Relaxed structures: Ba2ZrTiO6

Biaxial strain was applied to Ba2ZrTiO6 in the (110) plane. Positive strain is tensile. Indices refer to the conventional cell of the ordered crystal (P4/mmm). On the cubic axes of the simpler crystal in which Ti and Zr aren't told apart, (110) is of the type {100}. The atoms and the rest of the lattice relaxed, so that the only stress is the imposed one.

Ba2ZrTiO6 (P4/mmm), unstable to distortion according to a learned potential, relaxed in PBE (VASP):
{"group": "P4/mmm", "cell": {"a": 5.817, "c": 4.15}, "sites": [["Ba", "2e", 0, 0.5, 0.5], ["O", "1b", 0, 0, 0.5], ["O", "1d", 0.5, 0.5, 0.5], ["O", "4j", 0.2577, 0.2577, 0], ["Ti", "1c", 0.5, 0.5, 0], ["Zr", "1a", 0, 0, 0]]}

Ba2ZrTiO6 (P4/mmm), -0.5% biaxial strain in the (110) plane, relaxed in PBE (VASP):
{"group": "Cmmm", "cell": {"a": 8.185, "b": 8.253, "c": 4.129}, "sites": [["Ba", "4f", 0.25, 0.25, 0.5], ["O", "2c", 0, 0.5, 0.5], ["O", "2d", 0, 0, 0.5], ["O", "4g", 0.2421, 0, 0], ["O", "4i", 0, 0.2425, 0], ["Ti", "2a", 0, 0, 0], ["Zr", "2b", 0, 0.5, 0]]}

Ba2ZrTiO6 (P4/mmm), -1% biaxial strain in the (110) plane, relaxed in PBE (VASP):
{"group": "Cmmm", "cell": {"a": 8.144, "b": 8.28, "c": 4.109}, "sites": [["Ba", "4f", 0.25, 0.25, 0.5], ["O", "2c", 0, 0.5, 0.5], ["O", "2d", 0, 0, 0.5], ["O", "4g", 0.2419, 0, 0], ["O", "4i", 0, 0.2427, 0], ["Ti", "2a", 0, 0, 0], ["Zr", "2b", 0, 0.5, 0]]}

Ba2ZrTiO6 (P4/mmm), -1.5% biaxial strain in the (110) plane, relaxed in PBE (VASP):
{"group": "Cmmm", "cell": {"a": 8.103, "b": 8.308, "c": 4.088}, "sites": [["Ba", "4f", 0.25, 0.25, 0.5], ["O", "2c", 0, 0.5, 0.5], ["O", "2d", 0, 0, 0.5], ["O", "4g", 0.2417, 0, 0], ["O", "4i", 0, 0.2429, 0], ["Ti", "2a", 0, 0, 0], ["Zr", "2b", 0, 0.5, 0]]}

Ba2ZrTiO6 (P4/mmm), -1.5% biaxial strain in the (110) plane, other dimensions held, relaxed in PBE (VASP):
{"group": "Cmmm", "cell": {"a": 8.103, "b": 8.226, "c": 4.088}, "sites": [["Ba", "4f", 0.25, 0.25, 0.5], ["O", "2c", 0, 0.5, 0.5], ["O", "2d", 0, 0, 0.5], ["O", "4g", 0.2419, 0, 0], ["O", "4i", 0, 0.2425, 0], ["Ti", "2a", 0, 0, 0], ["Zr", "2b", 0, 0.5, 0]]}
